Computed properties of ZrAgGa (P-62m)

ZrAgGa was modelled from ZrPtAl (P-62m) by replacing Pt by Ag, then replacing Al by Ga.

We optimised the atoms and lattice with plane-wave r2SCAN in our DFT code, keeping the symmetry. For comparison we relaxed it with PBEsol (our DFT code), the machine-learned potential PET-MAD-S 1.6 and N12 (VASP).

Computing times, on virtual CPUs of a shared AMD EPYC server
Method | k-points | One run
r2SCAN (our DFT code) | 5×5×7 | 48 s on 1 CPU
PBEsol (our DFT code) | 5×5×7 | 20 s on 1 CPU
N12 (VASP) | 5×5×7 | not given
r2SCAN (our DFT code, second run) | 5×5×7 | 28 s on 1 CPU
PET-MAD-S 1.6 | n/a | under 1 s on 1 CPU
One run is the wall time to compute the 9-atom cell from scratch, at fixed geometry with those k-points, plus any analysis of its bands, orbitals and charges, which differs between methods.

N12 is a nonseparable gradient functional of the Minnesota family, fitted to molecules and solids. The density of states is a broadened average over interpolated bands, and can be 20% or more from the value at the Fermi level itself.

The crystal is hexagonal (P-62m). Its primitive cell in POSCAR format:
ZrAgGa
1.0
6.793 0 0
-3.3965 5.8829 0
0 0 4.1654
Ga Zr Ag
3 3 3
Direct
0 0.2495 0.5
0.2495 0 0.5
0.7505 0.7505 0.5
0 0.5736 0
0.5736 0 0
0.4264 0.4264 0
0 0 0
0.6667 0.3333 0.5
0.3333 0.6667 0.5

Formation energy (eV/atom): r2SCAN gives −0.248, PBEsol gives −0.281, PET-MAD-S 1.6 gives −0.256, N12 gives −0.278
Volume per atom (Å³): r2SCAN gives 18.50, PBEsol gives 18.06, PET-MAD-S 1.6 gives 18.55, N12 gives 18.18
Bulk modulus (GPa): r2SCAN gives 121, PBEsol gives 125, PET-MAD-S 1.6 gives 117
Density of states at E_F (states/eV per atom): r2SCAN gives 0.31, PBEsol gives 0.37, N12 gives 0.40
Shear modulus (GPa): r2SCAN gives 50, PBEsol gives 49, PET-MAD-S 1.6 gives 34
Debye temperature from elasticity (K): r2SCAN gives 314, PBEsol gives 309, PET-MAD-S 1.6 gives 261

It has no band gap in r2SCAN, and the states at the Fermi level are mainly Zr d.

At 0 K, PBEsol finds no imaginary vibration at the zone centre.